Crystal record: AlSn3 (R-3m)

AlSn3 was built from AlPb3 (R-3m; itself made from Pb by substitution) by replacing Pb by Sn.

Method
Structure relaxed by PBEsol in the program Quantum ESPRESSO. Relaxed separately: the machine-learned potential PET-OMAD-S.

Computing times, on virtual CPUs of a shared server
Method | k-points | One run
PBEsol (Quantum ESPRESSO) | 12×12×12 | 2.5 min on 8 CPUs
PET-OMAD-S | n/a | under 1 s on 1 CPU
One run is the wall time to compute the 4-atom cell from scratch, at fixed geometry with those k-points, plus any analysis of its bands, orbitals and charges, which differs between methods.

A machine-learned potential finds that this structure, once disturbed, distorts and gains at least 41 meV per atom. The density of states is a broadened average over interpolated bands, and can be 20% or more from the value at the Fermi level itself. The Fermi velocity is from interpolated bands, which at times puts it 10 to 20% too low.

Properties
Property | PBEsol | PET-OMAD-S
Formation energy (eV/atom) | 0.079 | 0.078
Volume per atom (Å³) | 24.30 | 24.09
Density of states at E_F (states/eV per atom) | 0.53 | n/a
Mean Fermi velocity (10⁵ m/s) | 11.5 | n/a

It has no band gap in PBEsol, and the states at the Fermi level are mainly Sn p.

Stability
At 0 K, PET-OMAD-S finds almost no stiffness against one strain. In PBEsol it is unstable against its elements.

Structure
The crystal is trigonal, R-3m (No. 166, hexagonal axes), with a = 3.350 Å, c = 30.011 Å. Its sites are Al 3a (0, 0, 0); Sn 6c (0, 0, 0.2581), 3b (0, 0, 1/2).